Monoclinic MnCoFe6Pd2Ni2 from first principles

MnCoFe6Pd2Ni2 was derived from MnFe3PdNi (Pm; itself made from FePd by substitution) by making a 1 + 1 superlattice of Mn and Co (001) planes (on the ordered crystal's own axes).

Method
Structure relaxed by PBEsol in our DFT code. Also run on that structure: the hybrid HSE06 (our DFT code). Relaxed separately: the machine-learned potential PET-OMat-S.

Computing times, on virtual CPUs of a shared AMD EPYC server
Method | k-points | One run
PBEsol (our DFT code) | 12×7×3 | 3.9 min on 2 CPUs
r2SCAN (VASP) | 12×7×3 | not given
OFR2 (VASP) | 12×7×3 | not given
HSE06 (our DFT code) | 11×7×3 | 4.8 min on 16 CPUs
HSE12 (our DFT code) | 11×7×3 | 4.9 min on 16 CPUs
PET-OMat-S | n/a | under 1 s on 1 CPU
One run is the wall time to compute the 12-atom cell from scratch, at fixed geometry with those k-points, plus any analysis of its bands, orbitals and charges, which differs between methods.

The formation energy's elemental references include antiferromagnetic fcc Mn. HSE06 tends to make a metal's bands too wide and its moments too large, so a GGA is often nearer to measurement. Bulk MnCoFe6Pd2Ni2 (1 + 1 superlattice) was computed with parallel spins. At its relaxed geometry under PBEsol, the lower of two antiparallel starts ends about 15 meV per magnetic atom higher, and no other order was tried.

Structure
The crystal is monoclinic (Pm). Its primitive cell in fractional coordinates:
a, b, c = 2.545, 4.423, 12.383 Å; α, β, γ = 90.29°, 90°, 90°
Co 0.5 0.5037 0.0009
Mn 0.5 0.505 0.5011
Fe 0 0.9942 0.0058
Fe 0 0.9917 0.5061
Fe 0 0.6734 0.3331
Fe 0 0.6645 0.8354
Fe 0 0.3434 0.1597
Fe 0 0.3331 0.6601
Ni 0.5 0.8318 0.1666
Ni 0.5 0.8224 0.6652
Pd 0.5 0.1732 0.3338
Pd 0.5 0.1635 0.8322

Stability
At 0 K, PET-OMat-S finds no imaginary vibration at the zone centre. In PBEsol it is unstable against its elements.

Properties
Property | Method and value
Formation energy (eV/atom) | PET-OMat-S gives 0.030
Spin moment per atom (μB) | HSE06 gives 2.16
Volume per atom (Å³) | PET-OMat-S gives 12.13
Bulk modulus (GPa) | PET-OMat-S gives 130